Relaxed structures: MnAl

In MnAl, every Mn atom was replaced by Ti, Co or Ni. Each began in the structure of MnAl, and the atoms and the lattice relaxed within its symmetry.

MnAl (P4/mmm), spin-polarized, relaxed in LDA (CP2K):
{"group": "P4/mmm", "cell": {"a": 2.908, "c": 2.803}, "sites": [["Al", "1d", 0.5, 0.5, 0.5], ["Mn", "1a", 0, 0, 0]]}

TiAl (P4/mmm), unstable to distortion according to a learned potential, relaxed in PBEsol (VASP):
{"group": "P4/mmm", "cell": {"a": 3.318, "c": 2.875}, "sites": [["Al", "1d", 0.5, 0.5, 0.5], ["Ti", "1a", 0, 0, 0]]}

TiAl (P4/mmm), unstable to distortion according to a learned potential, relaxed in LDA (our DFT code):
{"group": "P4/mmm", "cell": {"a": 3.3, "c": 2.82}, "sites": [["Al", "1d", 0.5, 0.5, 0.5], ["Ti", "1a", 0, 0, 0]]}

TiAl (P4/mmm), unstable to distortion according to a learned potential, relaxed in r2SCAN (our DFT code):
{"group": "P4/mmm", "cell": {"a": 3.276, "c": 2.982}, "sites": [["Al", "1d", 0.5, 0.5, 0.5], ["Ti", "1a", 0, 0, 0]]}

TiAl (P4/mmm), unstable to distortion according to a learned potential, relaxed in mBEEF (VASP):
{"group": "P4/mmm", "cell": {"a": 3.324, "c": 2.877}, "sites": [["Al", "1d", 0.5, 0.5, 0.5], ["Ti", "1a", 0, 0, 0]]}

TiAl (P4/mmm), held on the lattice of MnAl, relaxed in PBEsol (VASP):
{"group": "P4/mmm", "cell": {"a": 2.949, "c": 2.845}, "sites": [["Al", "1d", 0.5, 0.5, 0.5], ["Ti", "1a", 0, 0, 0]]}

TiAl (P4/mmm), held on the lattice of MnAl, relaxed in LDA (CP2K):
{"group": "P4/mmm", "cell": {"a": 2.907, "c": 2.803}, "sites": [["Al", "1d", 0.5, 0.5, 0.5], ["Ti", "1a", 0, 0, 0]]}
